Relaxed structures: Sn3Si3C4Ge2

A uniaxial stress strained Sn3Si3C4Ge2 along [1-100]. Positive strain is tensile. Indices refer to the conventional cell of the ordered crystal (P3m1). The atoms and the rest of the lattice relaxed, so that the only stress is the imposed one.

Sn3Si3C4Ge2 (P3m1), unstable to distortion according to a learned potential, relaxed in rev-vdW-DF2 (VASP):
{"group": "P3m1", "cell": {"a": 3.354, "c": 20.666}, "sites": [["C", "1a", 0, 0, 0.4004], ["C", "1b", "1/3", "2/3", 0.6383], ["C", "1c", "2/3", "1/3", 0.2549], ["C", "1c", "2/3", "1/3", 0.5197], ["Ge", "1a", 0, 0, 0.9009], ["Ge", "1b", "1/3", "2/3", 0.0852], ["Si", "1a", 0, 0, 0.0202], ["Si", "1a", 0, 0, 0.4915], ["Si", "1c", "2/3", "1/3", 0.6123], ["Sn", "1b", "1/3", "2/3", 0.2141], ["Sn", "1b", "1/3", "2/3", 0.7484], ["Sn", "1c", "2/3", "1/3", 0.3604]]}

Sn3Si3C4Ge2 (P3m1), -1.5% uniaxial strain along [1-100], relaxed in rev-vdW-DF2 (VASP):
{"group": "Cm", "cell": {"a": 5.722, "b": 3.37, "c": 20.682, "beta": 90.1}, "sites": [["C", "2a", 0.0048, 0, 0.4008], ["C", "2a", 0.1674, 0.5, 0.2551], ["C", "2a", 0.1697, 0.5, 0.5199], ["C", "2a", 0.3342, 0, 0.6386], ["Ge", "2a", 0.3311, 0, 0.0851], ["Ge", "2a", 0.494, 0.5, 0.9002], ["Si", "2a", 0.0034, 0, 0.4918], ["Si", "2a", 0.1679, 0.5, 0.6126], ["Si", "2a", 0.4936, 0.5, 0.0194], ["Sn", "2a", 0.1682, 0.5, 0.3603], ["Sn", "2a", 0.3309, 0, 0.2139], ["Sn", "2a", 0.3346, 0, 0.7486]]}

Sn3Si3C4Ge2 (P3m1), -3% uniaxial strain along [1-100], relaxed in rev-vdW-DF2 (VASP):
{"group": "Cm", "cell": {"a": 5.636, "b": 3.395, "c": 20.672, "beta": 92.44}, "sites": [["C", "2a", 0.0165, 0, 0.4014], ["C", "2a", 0.1524, 0.5, 0.2553], ["C", "2a", 0.1963, 0.5, 0.5207], ["C", "2a", 0.3747, 0, 0.6395], ["Ge", "2a", 0.2909, 0, 0.0844], ["Ge", "2a", 0.4297, 0.5, 0.8979], ["Si", "2a", 0.0268, 0, 0.4924], ["Si", "2a", 0.2056, 0.5, 0.6134], ["Si", "2a", 0.4383, 0.5, 0.0173], ["Sn", "2a", 0.1701, 0.5, 0.3606], ["Sn", "2a", 0.3061, 0, 0.2136], ["Sn", "2a", 0.3924, 0, 0.7497]]}

Sn3Si3C4Ge2 (P3m1), -4.5% uniaxial strain along [1-100], relaxed in rev-vdW-DF2 (VASP):
{"group": "Cm", "cell": {"a": 5.549, "b": 3.414, "c": 20.669, "beta": 92.49}, "sites": [["C", "2a", 0.0221, 0, 0.4019], ["C", "2a", 0.1532, 0.5, 0.2555], ["C", "2a", 0.1988, 0.5, 0.5212], ["C", "2a", 0.3736, 0, 0.6401], ["Ge", "2a", 0.29, 0, 0.0841], ["Ge", "2a", 0.4276, 0.5, 0.8965], ["Si", "2a", 0.0305, 0, 0.4929], ["Si", "2a", 0.2059, 0.5, 0.6139], ["Si", "2a", 0.432, 0.5, 0.0158], ["Sn", "2a", 0.1716, 0.5, 0.3607], ["Sn", "2a", 0.3031, 0, 0.2134], ["Sn", "2a", 0.3917, 0, 0.7503]]}

Sn3Si3C4Ge2 (P3m1), -4.5% uniaxial strain along [1-100], other dimensions held, relaxed in rev-vdW-DF2 (VASP):
{"group": "Cm", "cell": {"a": 5.548, "b": 3.354, "c": 20.664, "beta": 90.0}, "sites": [["C", "2a", 0.0118, 0, 0.4024], ["C", "2a", 0.1681, 0.5, 0.2558], ["C", "2a", 0.1725, 0.5, 0.5216], ["C", "2a", 0.3324, 0, 0.6405], ["Ge", "2a", 0.329, 0, 0.0841], ["Ge", "2a", 0.4945, 0.5, 0.8958], ["Si", "2a", 0.008, 0, 0.4932], ["Si", "2a", 0.1681, 0.5, 0.6143], ["Si", "2a", 0.4846, 0.5, 0.0148], ["Sn", "2a", 0.1707, 0.5, 0.3605], ["Sn", "2a", 0.3274, 0, 0.2129], ["Sn", "2a", 0.3329, 0, 0.7505]]}
